Cs3F2Cl (P-3m1)

The starting structure is a calculated one from the Open Quantum Materials Database.

We optimised the atoms and lattice with plane-wave r2SCAN in our DFT code, keeping the symmetry. We then ran the hybrid HSE06 (our DFT code) on the result. For comparison we relaxed it with PBEsol (our DFT code) and the machine-learned potential SevenNet-0+D3(BJ).

Computing times, on virtual CPUs of a shared AMD EPYC server
Method | k-points | One run
r2SCAN (our DFT code) | 7×7×3 | 27 s on 1 CPU
PBEsol (our DFT code) | 7×7×3 | 14 s on 1 CPU
r2SCAN+SOC (our DFT code) | 7×7×3 | 38 s on 1 CPU
MGGAC (VASP) | 7×7×3 | not given
HISS (our DFT code) | 4×4×2 | 43 s on 1 CPU
HSE06 (our DFT code) | 4×4×2 | 30 s on 1 CPU
HSE06+BSE (VASP) | 7×7×2 | not given
SevenNet-0+D3(BJ) | n/a | under 1 s on 1 CPU
One run is the wall time to compute the 6-atom cell from scratch, at fixed geometry with those k-points, plus any analysis of its bands, orbitals and charges, which differs between methods. The time of a method with +BSE in its name includes its semilocal bands and screening, but not the run whose gap it borrows.

The crystal is trigonal (P-3m1). Its primitive cell in POSCAR format:
Cs3F2Cl
1.0
4.4378 0 0
-2.2189 3.8432 0
0 0 11.0945
F Cl Cs
2 1 3
Direct
0.3333 0.6667 0.8517
0.6667 0.3333 0.1483
0 0 0.5
0 0 0
0.3333 0.6667 0.2964
0.6667 0.3333 0.7036

Band gap (eV): r2SCAN gives 5.58, HSE06 gives 6.28, PBEsol gives 4.99
Formation energy (eV/atom): r2SCAN gives −2.634, PBEsol gives −2.430, SevenNet-0+D3(BJ) gives −2.504
Volume per atom (Å³): r2SCAN gives 31.54, PBEsol gives 30.49, SevenNet-0+D3(BJ) gives 31.69
Mean static permittivity: r2SCAN gives 7.5, PBEsol gives 8.8
Bulk modulus (GPa): PBEsol gives 21, SevenNet-0+D3(BJ) gives 19
Harmonic-mean electron mass (m_e): r2SCAN gives 0.427, PBEsol gives 0.405
Mean electronic permittivity: r2SCAN gives 2.34, PBEsol gives 2.51
Shear modulus (GPa): PBEsol gives 9, SevenNet-0+D3(BJ) gives 10

In r2SCAN the gap is direct; the valence edge is mainly Cl p; the conduction edge is mainly Cs s. MGGAC in the program VASP disagrees on the harmonic-mean electron mass, giving 0.618 m_e. Excitons were added by the Bethe-Salpeter equation (HSE06+BSE, in VASP), on PBEsol bands moved rigidly to the gap of HSE06. In tests, such excitons' binding energies lay up to 35% above those of published calculations. The ions are held still. In a polar crystal their screening weakens the real binding, at times severalfold if it is well under 1 eV. The equation's k-mesh and limited bands can put its refractive index 5% off, or 10% near the absorption edge. HSE06's gap is often 1 to 3 eV too narrow in a wide-gap crystal, and about 1 eV in a thin film, which puts the excitons too low by as much, and an index up to 15% too high. In HSE06+BSE, the lowest direct exciton's binding energy is 0.94 eV, the lowest bright exciton's energy is 5.34 eV and the mean refractive index at 589 nm is 1.67. The binding energy counts from the smallest direct gap, and that exciton is bright.

At 0 K, r2SCAN finds no imaginary vibration at the zone centre.